WRu2Ir (Ama2)

The starting structure is a calculated one from the Open Quantum Materials Database.

Structure relaxed by r2SCAN in our DFT code. Relaxed separately: the hybrid HSE06 (our DFT code) and PBEsol (our DFT code).

Computing times, on virtual CPUs of a shared AMD EPYC server
Method | k-points | One run
r2SCAN (our DFT code) | 9×9×9 | 2.6 min on 1 CPU
PBEsol (our DFT code) | 9×9×9 | 94 s on 1 CPU
OFR2 (VASP) | 9×9×9 | not given
r2SCAN+SOC (our DFT code) | 9×9×9 | 2 min on 4 CPUs
HSE06 (our DFT code) | 7×7×7 | 76 s on 6 CPUs
One run is the wall time to compute the 8-atom cell from scratch, at fixed geometry with those k-points, plus any analysis of its bands, orbitals and charges, which differs between methods.

The resistivity is only the part that phonons cause in a perfect, ordered crystal, by the Boltzmann equation with harmonic phonons and no thermal expansion. In tests, half of 74 compounds measured 1.1 to 2 times r2SCAN's value, or 1.2 to 2.1 times PBEsol's, in part from their defects. A quarter measured more, carbides often several times as much, and a few about a third less than was computed. Spin-orbit coupling is left out, and can matter with Ir or W: in tests with Ta, W, Re, Ir and Pt, leaving it out put the resistivity 4 to 36% low. The mean over directions is the inverse of the mean conductivity, and is near a polycrystal's value. HSE06 tends to make a metal's bands too wide and its moments too large, so a GGA is often nearer to measurement.

{"space_group": "Ama2 (No. 40)", "abc_angstrom": [4.354, 9.502, 5.473], "angles": [90, 90, 90], "sites": [["Ru", "4b", 0.25, 0.1665, 0.4979], ["Ru", "4b", 0.75, 0.0841, 0.2491], ["W", "4b", 0.25, 0.1675, 0], ["Ir", "4b", 0.25, 0.4165, 0.2466]]}

Formation energy (eV/atom): r2SCAN gives −0.228, HSE06 gives −0.296, PBEsol gives −0.228
Volume per atom (Å³): r2SCAN gives 14.15, HSE06 gives 13.94, PBEsol gives 13.99
Resistivity from phonons at 300 K (mean over directions), in μΩ cm: r2SCAN gives 17.9, PBEsol gives 17.1
Bulk modulus (GPa): PBEsol gives 359

It has no band gap in r2SCAN, and the states at the Fermi level are mainly Ru d. It has none in HSE06 either.

At 0 K, r2SCAN finds no imaginary vibration in a supercell of 96 atoms.